Relaxed structures: NaCN

Films of NaCN with (001) faces were cut to different thicknesses. Each has the bulk's composition, and bare surfaces. The in-plane lattice was held at the bulk's, and all atoms relaxed.

The (001) surface of NaCN (Pmmn), 4.9 Å film, relaxed in HSE06:
6
Lattice="3.6405 0 0 0 5.5006 0 0 0 16.6526" pbc="T T F"
C 0 2.75 6.658
Na 0 0 7.332
N 0 2.75 7.827
N 1.82 0 8.825
Na 1.82 2.75 9.32
C 1.82 0 9.994

The (001) surface of NaCN (Pmmn), 4.9 Å film, relaxed in PBEsol:
6
Lattice="3.586 0 0 0 5.4139 0 0 0 16.6526" pbc="T T F"
C 0 2.707 6.664
Na 0 0 7.286
N 0 2.707 7.842
N 1.793 0 8.81
Na 1.793 2.707 9.366
C 1.793 0 9.989

The (001) surface of NaCN (Pmmn), 4.9 Å film, relaxed in r2SCAN:
6
Lattice="3.5997 0 0 0 5.406 0 0 0 16.6526" pbc="T T F"
C 0 2.703 6.655
Na 0 0 7.302
N 0 2.703 7.827
N 1.8 0 8.826
Na 1.8 2.703 9.351
C 1.8 0 9.997

The (001) surface of NaCN (Pmmn), 9.7 Å film, relaxed in HSE06:
12
Lattice="3.6405 0 0 0 5.5006 0 0 0 21.5048" pbc="T T F"
C 0 2.75 6.605
Na 0 0 7.332
N 0 2.75 7.775
N 1.82 0 8.906
Na 1.82 2.75 9.379
C 1.82 0 10.071
C 0 2.75 11.434
Na 0 0 12.125
N 0 2.75 12.598
N 1.82 0 13.73
Na 1.82 2.75 14.173
C 1.82 0 14.899

The (001) surface of NaCN (Pmmn), 9.7 Å film, relaxed in PBEsol:
12
Lattice="3.586 0 0 0 5.4139 0 0 0 21.5048" pbc="T T F"
C 0 2.707 6.608
Na 0 0 7.298
N 0 2.707 7.787
N 1.793 0 8.901
Na 1.793 2.707 9.412
C 1.793 0 10.075
C 0 2.707 11.43
Na 0 0 12.093
N 0 2.707 12.604
N 1.793 0 13.718
Na 1.793 2.707 14.207
C 1.793 0 14.897

The (001) surface of NaCN (Pmmn), 9.7 Å film, relaxed in r2SCAN:
12
Lattice="3.5997 0 0 0 5.406 0 0 0 21.5048" pbc="T T F"
C 0 2.703 6.603
Na 0 0 7.31
N 0 2.703 7.775
N 1.8 0 8.908
Na 1.8 2.703 9.395
C 1.8 0 10.076
C 0 2.703 11.429
Na 0 0 12.109
N 0 2.703 12.596
N 1.8 0 13.73
Na 1.8 2.703 14.194
C 1.8 0 14.902

The (001) surface of NaCN (Pmmn), 14.6 Å film, relaxed in HSE06:
18
Lattice="3.6405 0 0 0 5.5006 0 0 0 26.3569" pbc="T T F"
C 0 2.75 6.591
Na 0 0 7.339
N 0 2.75 7.761
N 1.82 0 8.923
Na 1.82 2.75 9.369
C 1.82 0 10.087
C 0 2.75 11.393
Na 0 0 12.113
N 0 2.75 12.558
N 1.82 0 13.799
Na 1.82 2.75 14.244
C 1.82 0 14.964
C 0 2.75 16.27
Na 0 0 16.988
N 0 2.75 17.434
N 1.82 0 18.596
Na 1.82 2.75 19.018
C 1.82 0 19.766

The (001) surface of NaCN (Pmmn), 14.6 Å film, relaxed in PBEsol:
18
Lattice="3.586 0 0 0 5.4139 0 0 0 26.3569" pbc="T T F"
C 0 2.707 6.594
Na 0 0 7.308
N 0 2.707 7.773
N 1.793 0 8.919
Na 1.793 2.707 9.399
C 1.793 0 10.094
C 0 2.707 11.39
Na 0 0 12.091
N 0 2.707 12.565
N 1.793 0 13.792
Na 1.793 2.707 14.266
C 1.793 0 14.967
C 0 2.707 16.263
Na 0 0 16.958
N 0 2.707 17.438
N 1.793 0 18.584
Na 1.793 2.707 19.049
C 1.793 0 19.763

The (001) surface of NaCN (Pmmn), 14.6 Å film, relaxed in r2SCAN:
18
Lattice="3.5997 0 0 0 5.406 0 0 0 26.3569" pbc="T T F"
C 0 2.703 6.59
Na 0 0 7.319
N 0 2.703 7.762
N 1.8 0 8.926
Na 1.8 2.703 9.384
C 1.8 0 10.093
C 0 2.703 11.391
Na 0 0 12.106
N 0 2.703 12.559
N 1.8 0 13.798
Na 1.8 2.703 14.25
C 1.8 0 14.966
C 0 2.703 16.264
Na 0 0 16.973
N 0 2.703 17.431
N 1.8 0 18.595
Na 1.8 2.703 19.038
C 1.8 0 19.767

The (001) surface of NaCN (Pmmn), 19.4 Å film, relaxed in HSE06:
24
Lattice="3.6405 0 0 0 5.5006 0 0 0 31.2091" pbc="T T F"
C 0 2.75 6.586
Na 0 0 7.341
N 0 2.75 7.755
N 1.82 0 8.927
Na 1.82 2.75 9.363
C 1.82 0 10.091
C 0 2.75 11.383
Na 0 0 12.117
N 0 2.75 12.547
N 1.82 0 13.813
Na 1.82 2.75 14.237
C 1.82 0 14.977
C 0 2.75 16.232
Na 0 0 16.972
N 0 2.75 17.396
N 1.82 0 18.662
Na 1.82 2.75 19.092
C 1.82 0 19.826
C 0 2.75 21.118
Na 0 0 21.846
N 0 2.75 22.282
N 1.82 0 23.454
Na 1.82 2.75 23.868
C 1.82 0 24.623

The (001) surface of NaCN (Pmmn), 19.4 Å film, relaxed in PBEsol:
24
Lattice="3.586 0 0 0 5.4139 0 0 0 31.2091" pbc="T T F"
C 0 2.707 6.589
Na 0 0 7.312
N 0 2.707 7.768
N 1.793 0 8.925
Na 1.793 2.707 9.394
C 1.793 0 10.1
C 0 2.707 11.38
Na 0 0 12.098
N 0 2.707 12.554
N 1.793 0 13.808
Na 1.793 2.707 14.257
C 1.793 0 14.983
C 0 2.707 16.226
Na 0 0 16.953
N 0 2.707 17.401
N 1.793 0 18.655
Na 1.793 2.707 19.111
C 1.793 0 19.83
C 0 2.707 21.109
Na 0 0 21.815
N 0 2.707 22.284
N 1.793 0 23.441
Na 1.793 2.707 23.897
C 1.793 0 24.62

The (001) surface of NaCN (Pmmn), 19.4 Å film, relaxed in r2SCAN:
24
Lattice="3.5997 0 0 0 5.406 0 0 0 31.2091" pbc="T T F"
C 0 2.703 6.584
Na 0 0 7.322
N 0 2.703 7.757
N 1.8 0 8.93
Na 1.8 2.703 9.377
C 1.8 0 10.098
C 0 2.703 11.381
Na 0 0 12.113
N 0 2.703 12.548
N 1.8 0 13.813
Na 1.8 2.703 14.241
C 1.8 0 14.981
C 0 2.703 16.228
Na 0 0 16.968
N 0 2.703 17.396
N 1.8 0 18.661
Na 1.8 2.703 19.096
C 1.8 0 19.829
C 0 2.703 21.111
Na 0 0 21.832
N 0 2.703 22.279
N 1.8 0 23.452
Na 1.8 2.703 23.887
C 1.8 0 24.625
